Relaxed structures: Y3Sc2Al2N7

In Y3Sc2Al2N7, every Al atom was replaced by Ga or In. Each began in the structure of Y3Sc2Al2N7, and the atoms and the lattice relaxed within its symmetry.

Y3Sc2Al2N7 (R-3m), relaxed in PBEsol:
{"group": "R-3m", "cell": {"a": 3.219, "c": 54.637}, "sites": [["Al", "6c", 0, 0, 0.4329], ["N", "3b", 0, 0, 0.5], ["N", "6c", 0, 0, 0.0793], ["N", "6c", 0, 0, 0.2133], ["N", "6c", 0, 0, 0.3599], ["Sc", "6c", 0, 0, 0.1432], ["Y", "3a", 0, 0, 0], ["Y", "6c", 0, 0, 0.2802]]}

Y3Sc2Al2N7 (R-3m), relaxed in r2SCAN+D3(BJ)-ATM:
{"group": "R-3m", "cell": {"a": 3.226, "c": 54.892}, "sites": [["Al", "6c", 0, 0, 0.4329], ["N", "3b", 0, 0, 0.5], ["N", "6c", 0, 0, 0.0794], ["N", "6c", 0, 0, 0.2134], ["N", "6c", 0, 0, 0.3599], ["Sc", "6c", 0, 0, 0.1432], ["Y", "3a", 0, 0, 0], ["Y", "6c", 0, 0, 0.2802]]}

Y3Sc2Ga2N7 (R-3m), relaxed in PBEsol:
{"group": "R-3m", "cell": {"a": 3.263, "c": 54.512}, "sites": [["Ga", "6c", 0, 0, 0.4327], ["N", "3b", 0, 0, 0.5], ["N", "6c", 0, 0, 0.0783], ["N", "6c", 0, 0, 0.2125], ["N", "6c", 0, 0, 0.3597], ["Sc", "6c", 0, 0, 0.1433], ["Y", "3a", 0, 0, 0], ["Y", "6c", 0, 0, 0.2804]]}

Y3Sc2Ga2N7 (R-3m), relaxed in r2SCAN+D3(BJ)-ATM:
{"group": "R-3m", "cell": {"a": 3.27, "c": 54.796}, "sites": [["Ga", "6c", 0, 0, 0.4328], ["N", "3b", 0, 0, 0.5], ["N", "6c", 0, 0, 0.0784], ["N", "6c", 0, 0, 0.2127], ["N", "6c", 0, 0, 0.3597], ["Sc", "6c", 0, 0, 0.1432], ["Y", "3a", 0, 0, 0], ["Y", "6c", 0, 0, 0.2804]]}

Y3Sc2In2N7 (R-3m), relaxed in PBEsol:
{"group": "R-3m", "cell": {"a": 3.338, "c": 56.083}, "sites": [["In", "6c", 0, 0, 0.4321], ["N", "3b", 0, 0, 0.5], ["N", "6c", 0, 0, 0.075], ["N", "6c", 0, 0, 0.2106], ["N", "6c", 0, 0, 0.3587], ["Sc", "6c", 0, 0, 0.1441], ["Y", "3a", 0, 0, 0], ["Y", "6c", 0, 0, 0.2825]]}

Y3Sc2In2N7 (R-3m), relaxed in r2SCAN+D3(BJ)-ATM:
{"group": "R-3m", "cell": {"a": 3.346, "c": 56.383}, "sites": [["In", "6c", 0, 0, 0.4321], ["N", "3b", 0, 0, 0.5], ["N", "6c", 0, 0, 0.0752], ["N", "6c", 0, 0, 0.2108], ["N", "6c", 0, 0, 0.3587], ["Sc", "6c", 0, 0, 0.1441], ["Y", "3a", 0, 0, 0], ["Y", "6c", 0, 0, 0.2824]]}

Y3Sc2Ga2N7 (R-3m), held on the lattice of Y3Sc2Al2N7, relaxed in r2SCAN:
{"group": "R-3m", "cell": {"a": 3.234, "c": 55.02}, "sites": [["Ga", "6c", 0, 0, 0.4328], ["N", "3b", 0, 0, 0.5], ["N", "6c", 0, 0, 0.0785], ["N", "6c", 0, 0, 0.2127], ["N", "6c", 0, 0, 0.3597], ["Sc", "6c", 0, 0, 0.1433], ["Y", "3a", 0, 0, 0], ["Y", "6c", 0, 0, 0.2804]]}

Y3Sc2Ga2N7 (R-3m), held on the lattice of Y3Sc2Al2N7, relaxed in PBEsol:
{"group": "R-3m", "cell": {"a": 3.219, "c": 54.637}, "sites": [["Ga", "6c", 0, 0, 0.4328], ["N", "3b", 0, 0, 0.5], ["N", "6c", 0, 0, 0.0784], ["N", "6c", 0, 0, 0.2126], ["N", "6c", 0, 0, 0.3597], ["Sc", "6c", 0, 0, 0.1433], ["Y", "3a", 0, 0, 0], ["Y", "6c", 0, 0, 0.2804]]}

Y3Sc2Ga2N7 (R-3m), held on the lattice of Y3Sc2Al2N7, relaxed in r2SCAN+D3(BJ)-ATM:
{"group": "R-3m", "cell": {"a": 3.226, "c": 54.893}, "sites": [["Ga", "6c", 0, 0, 0.4328], ["N", "3b", 0, 0, 0.5], ["N", "6c", 0, 0, 0.0785], ["N", "6c", 0, 0, 0.2127], ["N", "6c", 0, 0, 0.3598], ["Sc", "6c", 0, 0, 0.1433], ["Y", "3a", 0, 0, 0], ["Y", "6c", 0, 0, 0.2804]]}
